Relaxed structures: NbTi3O8

The crystal structure of NbTi3O8 was changed from C2/m to P2/m or P63mc. The composition was held, and the atoms and the lattice relaxed within each structure's symmetry.

NbTi3O8 (P2/m), relaxed in r2SCAN (VASP):
{"group": "P2/m", "cell": {"a": 4.666, "b": 2.973, "c": 9.337, "beta": 90.53}, "sites": [["Nb", "1c", 0, 0, 0.5], ["O", "2m", 0.2987, 0, 0.6548], ["O", "2m", 0.3091, 0, 0.1493], ["O", "2n", 0.1914, 0.5, 0.9026], ["O", "2n", 0.2106, 0.5, 0.3971], ["Ti", "1a", 0, 0, 0], ["Ti", "2n", 0.4956, 0.5, 0.759]]}

NbTi3O8 (P63mc), relaxed in r2SCAN (VASP):
{"group": "P6_3mc", "cell": {"a": 5.934, "c": 9.257}, "sites": [["Nb", "2b", "1/3", "2/3", 0.4912], ["O", "2a", 0, 0, 0.3094], ["O", "2b", "1/3", "2/3", 0.1051], ["O", "6c", 0.0446, 0.5223, 0.3371], ["O", "6c", 0.1701, 0.3403, 0.6], ["Ti", "6c", 0.1686, 0.3373, 0.2137]]}
